Tetragonal Sn4S5 from first principles

The starting structure is a calculated one from the Alexandria database (agm003292305).

The DFT code relaxed the cell in PBEsol, with the DFT code's soft PAW datasets, plane waves to 420 eV, Gaussian smearing of 0.1 eV. That geometry also served for the hybrid HSE06. A copy was also relaxed with the machine-learned potential PET-OMAD-S and r2SCAN.

Computing times, on virtual CPUs of a shared AMD EPYC server
Method | k-points | One run
PBEsol | 7×7×7 | 51 s on 1 CPU
r2SCAN | 7×7×7 | 59 s on 1 CPU
HSE06 | 7×7×7 | 2.5 min on 8 CPUs
PET-OMAD-S | n/a | under 1 s on 1 CPU
One run is the wall time to compute the 9-atom cell from scratch, at fixed geometry with those k-points, plus any analysis of its bands, orbitals and charges, which differs between methods.

The formation energy's elemental references include the S8 molecule. HSE06 tends to make a metal's bands too wide and its moments too large, so a GGA is often nearer to measurement. The density of states is a broadened average over interpolated bands, and can be 20% or more from the value at the Fermi level itself.

data_Sn4S5
_symmetry_space_group_name_H-M 'I4/m'
_symmetry_Int_Tables_number 87
_cell_length_a 8.795
_cell_length_b 8.795
_cell_length_c 5.542
_cell_angle_alpha 90
_cell_angle_beta 90
_cell_angle_gamma 90
loop_
_atom_site_label
_atom_site_fract_x
_atom_site_fract_y
_atom_site_fract_z
S1 0 0 0
S2 0.4001 0.1908 0
Sn1 0.0949 0.2928 0

Formation energy (eV/atom): PBEsol gives −0.429, PET-OMAD-S gives −0.438, r2SCAN gives −0.405
Volume per atom (Å³): PBEsol gives 23.82, PET-OMAD-S gives 23.67, r2SCAN gives 24.48
Bulk modulus (GPa): PBEsol gives 53, PET-OMAD-S gives 52, r2SCAN gives 51
Density of states at E_F (states/eV per atom): PBEsol gives 0.41, HSE06 gives 0.32, r2SCAN gives 0.38
Shear modulus (GPa): PBEsol gives 22, PET-OMAD-S gives 21, r2SCAN gives 22
Debye temperature from elasticity (K): PBEsol gives 242, PET-OMAD-S gives 237, r2SCAN gives 246

It has no band gap in PBEsol, and the states at the Fermi level are mainly S p and Sn s. It has none in HSE06 either.

At 0 K, PBEsol finds no imaginary vibration at the zone centre.